Relaxed structures: TaWMoC3

In TaWMoC3, every Mo atom was replaced by Ti or V. Each began in the structure of TaWMoC3, and the atoms and the lattice relaxed within its symmetry.

TaWMoC3 (R3), relaxed in r2SCAN (our DFT code):
{"group": "R3", "cell": {"a": 5.113, "c": 8.531}, "sites": [["C", "9b", 0.0019, 0.6711, 0.5], ["Mo", "3a", 0, 0, 0.3335], ["Ta", "3a", 0, 0, 0.0004], ["W", "3a", 0, 0, 0.666]]}

TaWMoC3 (R3), relaxed in LDA (VASP):
{"group": "R3", "cell": {"a": 5.063, "c": 8.48}, "sites": [["C", "9b", 0.0013, 0.671, 0.5], ["Mo", "3a", 0, 0, 0.3334], ["Ta", "3a", 0, 0, 0.0005], ["W", "3a", 0, 0, 0.6662]]}

TaWMoC3 (R3), relaxed in vdW-DF2 (VASP):
{"group": "R3", "cell": {"a": 5.233, "c": 8.716}, "sites": [["C", "9b", 0.0019, 0.6646, 0.1667], ["Mo", "3a", 0, 0, 0.3336], ["Ta", "3a", 0, 0, 0.0005], ["W", "3a", 0, 0, 0.6659]]}

TaWMoC3 (R3), relaxed in r2SCAN+SOC (our DFT code):
{"group": "R3", "cell": {"a": 5.112, "c": 8.526}, "sites": [["C", "9b", 0.0018, 0.6709, 0.5], ["Mo", "3a", 0, 0, 0.3335], ["Ta", "3a", 0, 0, 0.0004], ["W", "3a", 0, 0, 0.666]]}

TaWMoC3 (R3), relaxed in HSE06 (our DFT code):
{"group": "R3", "cell": {"a": 5.088, "c": 8.495}, "sites": [["C", "9b", 0.0015, 0.6716, 0.5], ["Mo", "3a", 0, 0, 0.3334], ["Ta", "3a", 0, 0, 0.0005], ["W", "3a", 0, 0, 0.6661]]}

TaWMoC3 (R3), relaxed in HSE12s (our DFT code):
{"group": "R3", "cell": {"a": 5.081, "c": 8.471}, "sites": [["C", "9b", 0.0015, 0.6716, 0.5], ["Mo", "3a", 0, 0, 0.3335], ["Ta", "3a", 0, 0, 0.0005], ["W", "3a", 0, 0, 0.666]]}

TaWTiC3 (R3), relaxed in PBEsol (our DFT code):
{"group": "R3", "cell": {"a": 5.137, "c": 8.41}, "sites": [["C", "9b", 0.0093, 0.6753, 0.4995], ["Ta", "3a", 0, 0, 0.0003], ["Ti", "3a", 0, 0, 0.3367], ["W", "3a", 0, 0, 0.6644]]}

TaWTiC3 (R3), relaxed in vdW-DF2 (VASP):
{"group": "R3", "cell": {"a": 5.296, "c": 8.606}, "sites": [["C", "9b", 0.0107, 0.6759, 0.4994], ["Ta", "3a", 0, 0, 0.9989], ["Ti", "3a", 0, 0, 0.3384], ["W", "3a", 0, 0, 0.6645]]}

TaWTiC3 (R3), relaxed in r2SCAN+SOC (our DFT code):
{"group": "R3", "cell": {"a": 5.179, "c": 8.419}, "sites": [["C", "9b", 0.0109, 0.6758, 0.4994], ["Ta", "3a", 0, 0, 0.9992], ["Ti", "3a", 0, 0, 0.3378], ["W", "3a", 0, 0, 0.6648]]}

TaWTiC3 (R3), relaxed in HSE06 (our DFT code):
{"group": "R3", "cell": {"a": 5.166, "c": 8.385}, "sites": [["C", "9b", 0.0132, 0.679, 0.499], ["Ta", "3a", 0, 0, 0.9988], ["Ti", "3a", 0, 0, 0.3398], ["W", "3a", 0, 0, 0.6645]]}

TaWTiC3 (R3), relaxed in HSE12s (our DFT code):
{"group": "R3", "cell": {"a": 5.16, "c": 8.367}, "sites": [["C", "9b", 0.0133, 0.6793, 0.4989], ["Ta", "3a", 0, 0, 0.9988], ["Ti", "3a", 0, 0, 0.3399], ["W", "3a", 0, 0, 0.6645]]}

TaWVC3 (R3), relaxed in PBEsol (our DFT code):
{"group": "R3", "cell": {"a": 5.05, "c": 8.353}, "sites": [["C", "9b", 0.0008, 0.674, 0.4995], ["Ta", "3a", 0, 0, 0.0026], ["V", "3a", 0, 0, 0.3355], ["W", "3a", 0, 0, 0.6634]]}

TaWVC3 (R3), relaxed in LDA (VASP):
{"group": "R3", "cell": {"a": 5.029, "c": 8.322}, "sites": [["C", "9b", 0.0003, 0.6738, 0.4995], ["Ta", "3a", 0, 0, 0.0027], ["V", "3a", 0, 0, 0.3354], ["W", "3a", 0, 0, 0.6634]]}

TaWVC3 (R3), relaxed in vdW-DF2 (VASP):
{"group": "R3", "cell": {"a": 5.206, "c": 8.546}, "sites": [["C", "9b", 0.0014, 0.6741, 0.4994], ["Ta", "3a", 0, 0, 0.0031], ["V", "3a", 0, 0, 0.3364], ["W", "3a", 0, 0, 0.6624]]}

TaWVC3 (R3), relaxed in r2SCAN+SOC (our DFT code):
{"group": "R3", "cell": {"a": 5.086, "c": 8.363}, "sites": [["C", "9b", 0.0013, 0.6744, 0.4993], ["Ta", "3a", 0, 0, 0.0028], ["V", "3a", 0, 0, 0.3363], ["W", "3a", 0, 0, 0.663]]}

TaWVC3 (R3), relaxed in HSE06 (our DFT code):
{"group": "R3", "cell": {"a": 5.067, "c": 8.323}, "sites": [["C", "9b", 0.0015, 0.6759, 0.499], ["Ta", "3a", 0, 0, 0.0029], ["V", "3a", 0, 0, 0.3372], ["W", "3a", 0, 0, 0.663]]}

TaWVC3 (R3), relaxed in HSE12s (our DFT code):
{"group": "R3", "cell": {"a": 5.06, "c": 8.298}, "sites": [["C", "9b", 0.0019, 0.6767, 0.4987], ["Ta", "3a", 0, 0, 0.003], ["V", "3a", 0, 0, 0.338], ["W", "3a", 0, 0, 0.6629]]}
